Relaxed structures: CuAsS

Biaxial strain was applied to CuAsS in the (010) plane. Positive strain is tensile. The atoms and the rest of the lattice relaxed, so that the only stress is the imposed one.

CuAsS (Pnma), -1% biaxial strain in the (010) plane, relaxed in r2SCAN (VASP):
{"group": "Pnma", "cell": {"a": 11.225, "b": 3.803, "c": 5.355}, "sites": [["As", "4c", 0.0142, 0.75, 0.6507], ["Cu", "4c", 0.1742, 0.75, 0.9369], ["S", "4c", 0.1683, 0.25, 0.1718]]}

CuAsS (Pnma), -1% biaxial strain in the (010) plane, relaxed in PBE (GPAW):
{"group": "Pnma", "cell": {"a": 11.338, "b": 3.872, "c": 5.426}, "sites": [["As", "4c", 0.0149, 0.75, 0.6498], ["Cu", "4c", 0.1756, 0.75, 0.9412], ["S", "4c", 0.1682, 0.25, 0.1708]]}

CuAsS (Pnma), -1% biaxial strain in the (010) plane, relaxed in LDA (CP2K):
{"group": "Pnma", "cell": {"a": 11.09, "b": 3.767, "c": 5.268}, "sites": [["As", "4c", 0.0158, 0.75, 0.651], ["Cu", "4c", 0.176, 0.75, 0.941], ["S", "4c", 0.1699, 0.25, 0.1691]]}

CuAsS (Pnma), -0.5% biaxial strain in the (010) plane, relaxed in r2SCAN (VASP):
{"group": "Pnma", "cell": {"a": 11.281, "b": 3.786, "c": 5.382}, "sites": [["As", "4c", 0.0138, 0.75, 0.6511], ["Cu", "4c", 0.1741, 0.75, 0.935], ["S", "4c", 0.1682, 0.25, 0.1725]]}

CuAsS (Pnma), -0.5% biaxial strain in the (010) plane, relaxed in PBE (GPAW):
{"group": "Pnma", "cell": {"a": 11.395, "b": 3.853, "c": 5.453}, "sites": [["As", "4c", 0.0144, 0.75, 0.6504], ["Cu", "4c", 0.1755, 0.75, 0.9391], ["S", "4c", 0.1682, 0.25, 0.1715]]}

CuAsS (Pnma), -0.5% biaxial strain in the (010) plane, relaxed in LDA (CP2K):
{"group": "Pnma", "cell": {"a": 11.146, "b": 3.747, "c": 5.294}, "sites": [["As", "4c", 0.0152, 0.75, 0.6517], ["Cu", "4c", 0.1758, 0.75, 0.939], ["S", "4c", 0.17, 0.25, 0.1699]]}

CuAsS (Pnma), +0.5% biaxial strain in the (010) plane, relaxed in r2SCAN (VASP):
{"group": "Pnma", "cell": {"a": 11.395, "b": 3.756, "c": 5.436}, "sites": [["As", "4c", 0.0131, 0.75, 0.6516], ["Cu", "4c", 0.1741, 0.75, 0.9326], ["S", "4c", 0.1681, 0.25, 0.1744]]}

CuAsS (Pnma), +0.5% biaxial strain in the (010) plane, relaxed in PBE (GPAW):
{"group": "Pnma", "cell": {"a": 11.509, "b": 3.82, "c": 5.508}, "sites": [["As", "4c", 0.0134, 0.75, 0.6511], ["Cu", "4c", 0.1753, 0.75, 0.9353], ["S", "4c", 0.1682, 0.25, 0.1727]]}

CuAsS (Pnma), +0.5% biaxial strain in the (010) plane, relaxed in LDA (CP2K):
{"group": "Pnma", "cell": {"a": 11.258, "b": 3.713, "c": 5.347}, "sites": [["As", "4c", 0.0142, 0.75, 0.6527], ["Cu", "4c", 0.1753, 0.75, 0.9354], ["S", "4c", 0.1702, 0.25, 0.1712]]}

CuAsS (Pnma), +1% biaxial strain in the (010) plane, relaxed in r2SCAN (VASP):
{"group": "Pnma", "cell": {"a": 11.452, "b": 3.74, "c": 5.463}, "sites": [["As", "4c", 0.0128, 0.75, 0.6518], ["Cu", "4c", 0.1742, 0.75, 0.9299], ["S", "4c", 0.1679, 0.25, 0.1745]]}

CuAsS (Pnma), +1% biaxial strain in the (010) plane, relaxed in PBE (GPAW):
{"group": "Pnma", "cell": {"a": 11.567, "b": 3.804, "c": 5.535}, "sites": [["As", "4c", 0.013, 0.75, 0.6514], ["Cu", "4c", 0.1752, 0.75, 0.9335], ["S", "4c", 0.1682, 0.25, 0.1732]]}

CuAsS (Pnma), +1% biaxial strain in the (010) plane, relaxed in LDA (CP2K):
{"group": "Pnma", "cell": {"a": 11.314, "b": 3.697, "c": 5.374}, "sites": [["As", "4c", 0.0138, 0.75, 0.653], ["Cu", "4c", 0.1752, 0.75, 0.9334], ["S", "4c", 0.1702, 0.25, 0.1716]]}

CuAsS (Pnma), +1% biaxial strain in the (010) plane, other dimensions held, relaxed in r2SCAN (VASP):
{"group": "Pnma", "cell": {"a": 11.452, "b": 3.77, "c": 5.463}, "sites": [["As", "4c", 0.0127, 0.75, 0.6515], ["Cu", "4c", 0.1742, 0.75, 0.931], ["S", "4c", 0.1679, 0.25, 0.1738]]}

CuAsS (Pnma), +1% biaxial strain in the (010) plane, other dimensions held, relaxed in PBE (GPAW):
{"group": "Pnma", "cell": {"a": 11.567, "b": 3.836, "c": 5.535}, "sites": [["As", "4c", 0.013, 0.75, 0.6511], ["Cu", "4c", 0.1753, 0.75, 0.935], ["S", "4c", 0.1682, 0.25, 0.1726]]}

CuAsS (Pnma), +1% biaxial strain in the (010) plane, other dimensions held, relaxed in LDA (CP2K):
{"group": "Pnma", "cell": {"a": 11.314, "b": 3.729, "c": 5.374}, "sites": [["As", "4c", 0.0138, 0.75, 0.6527], ["Cu", "4c", 0.1754, 0.75, 0.9347], ["S", "4c", 0.1701, 0.25, 0.1707]]}
